Relaxed structures: W3GeSi5

In W3GeSi5, every W atom was replaced by Ti, V or Mo. Each began in the structure of W3GeSi5, and the atoms and the lattice relaxed within its symmetry.

W3GeSi5 (I4mm), relaxed in PBEsol (VASP):
{"group": "I4mm", "cell": {"a": 3.222, "c": 23.638}, "sites": [["Ge", "2a", 0, 0, 0.2214], ["Si", "2a", 0, 0, 0.1099], ["Si", "2a", 0, 0, 0.4453], ["Si", "2a", 0, 0, 0.5544], ["Si", "2a", 0, 0, 0.7807], ["Si", "2a", 0, 0, 0.8895], ["W", "2a", 0, 0, 0.3348], ["W", "2a", 0, 0, 0.6644], ["W", "2a", 0, 0, 0.9995]]}

Ti3GeSi5 (I4mm), unstable to distortion according to a learned potential, relaxed in PBEsol (VASP):
{"group": "I4mm", "cell": {"a": 3.202, "c": 25.017}, "sites": [["Ge", "2a", 0, 0, 0.2242], ["Si", "2a", 0, 0, 0.1063], ["Si", "2a", 0, 0, 0.4426], ["Si", "2a", 0, 0, 0.5556], ["Si", "2a", 0, 0, 0.7819], ["Si", "2a", 0, 0, 0.8909], ["Ti", "2a", 0, 0, 0.3351], ["Ti", "2a", 0, 0, 0.6643], ["Ti", "2a", 0, 0, 0.9993]]}

V3GeSi5 (I4mm), relaxed in PBEsol (VASP):
{"group": "I4mm", "cell": {"a": 3.134, "c": 23.483}, "sites": [["Ge", "2a", 0, 0, 0.2213], ["Si", "2a", 0, 0, 0.1094], ["Si", "2a", 0, 0, 0.4454], ["Si", "2a", 0, 0, 0.5537], ["Si", "2a", 0, 0, 0.782], ["Si", "2a", 0, 0, 0.8894], ["V", "2a", 0, 0, 0.3349], ["V", "2a", 0, 0, 0.6643], ["V", "2a", 0, 0, 0.9995]]}

Mo3GeSi5 (I4mm), relaxed in PBEsol (VASP):
{"group": "I4mm", "cell": {"a": 3.211, "c": 23.659}, "sites": [["Ge", "2a", 0, 0, 0.2212], ["Mo", "2a", 0, 0, 0.3348], ["Mo", "2a", 0, 0, 0.6644], ["Mo", "2a", 0, 0, 0.9995], ["Si", "2a", 0, 0, 0.1101], ["Si", "2a", 0, 0, 0.4454], ["Si", "2a", 0, 0, 0.5543], ["Si", "2a", 0, 0, 0.7809], ["Si", "2a", 0, 0, 0.8893]]}

V3GeSi5 (I4mm), held on the lattice of W3GeSi5, relaxed in r2SCAN (VASP):
{"group": "I4mm", "cell": {"a": 3.233, "c": 23.604}, "sites": [["Ge", "2a", 0, 0, 0.2212], ["Si", "2a", 0, 0, 0.1093], ["Si", "2a", 0, 0, 0.4454], ["Si", "2a", 0, 0, 0.5536], ["Si", "2a", 0, 0, 0.7823], ["Si", "2a", 0, 0, 0.8895], ["V", "2a", 0, 0, 0.335], ["V", "2a", 0, 0, 0.6643], ["V", "2a", 0, 0, 0.9995]]}

V3GeSi5 (I4mm), held on the lattice of W3GeSi5, relaxed in PBEsol (VASP):
{"group": "I4mm", "cell": {"a": 3.222, "c": 23.639}, "sites": [["Ge", "2a", 0, 0, 0.2211], ["Si", "2a", 0, 0, 0.1094], ["Si", "2a", 0, 0, 0.4454], ["Si", "2a", 0, 0, 0.5537], ["Si", "2a", 0, 0, 0.7821], ["Si", "2a", 0, 0, 0.8894], ["V", "2a", 0, 0, 0.3349], ["V", "2a", 0, 0, 0.6643], ["V", "2a", 0, 0, 0.9995]]}
